Monoclinic Be2ZnHg5S8 from first principles

Be2ZnHg5S8 was built from BeZn3S4 (I-42m) by replacing 83.3% of the Zn by Mg in an ordered pattern, then replacing Mg by Hg.

Method
The geometry is from HSE06 (VASP, 450 eV cutoff) under symmetry constraints. Values from r2SCAN (VASP) and the machine-learned potential MACE-MPA-0 follow a separate relaxation.

Computing times, on virtual CPUs of a shared Intel Xeon server
Method | k-points | One run
HSE06 (VASP) | 2×2×2 | not given
r2SCAN (VASP) | 4×4×4 | not given
GLLB-SC (GPAW) | 4×4×4 | 3.6 min on 4 CPUs
DD-r2SCANH (VASP) | 3×3×2 | not given
MACE-MPA-0 | n/a | under 1 s on 1 CPU
One run is the wall time to compute the 16-atom cell from scratch, at fixed geometry with those k-points, plus any analysis of its bands, orbitals and charges, which differs between methods. One run of DD-r2SCANH (VASP) leaves out the run for its permittivity. Semilocal runs correct the energies, forces and stresses of HSE06 (VASP) for a coarse k-mesh, and a single run's time leaves them out.

Spin-orbit coupling is left out of the properties listed below, though the crystal holds Hg. The formation energy's elemental references include the S8 molecule. The HSE06 k-mesh is coarse, which can put its gap about 0.1 eV off.

Properties
Method | Band gap (eV) | Formation energy (eV/atom) | Volume per atom (Å³) | Bulk modulus (GPa)
HSE06 | 1.70 | −0.513 | 21.64 | n/a
r2SCAN | 1.06 | −0.523 | 21.68 | n/a
MACE-MPA-0 | n/a | −0.421 | 22.11 | 59

In HSE06 the gap is direct; the valence edge is mainly S p; the conduction edge is mainly Hg s and S s. Local-orbital PBEsol in the program GPAW disagrees on the band gap, giving 0.63 eV.

Stability
At 0 K, MACE-MPA-0 finds no imaginary vibration in a supercell of 64 atoms.

Structure
The crystal is monoclinic (C2). Its primitive cell in extended XYZ format, in Å:
16
Lattice="-2.8047 2.8042 -5.4994 2.8047 -2.8042 -5.4994 -5.612 -5.6111 0" pbc="T T T"
Be -5.578 -5.595 -5.497
Be -0.035 -5.626 -5.497
S -4.386 -6.824 -6.712
S -4.491 -1.3 -6.785
S -4.102 -3.935 -9.685
S -1.222 -1.212 -4.316
S -6.732 -4.312 -6.785
S -1.228 -4.397 -6.712
S -4.316 -4.482 -4.186
S -1.584 -1.594 -9.815
Hg -8.374 -2.797 -5.502
Hg -2.849 -2.815 -5.502
Hg -5.611 -2.806 -2.791
Hg -2.805 -0.001 -8.219
Hg -0.001 -2.805 -8.246
Zn -5.611 -2.806 -8.241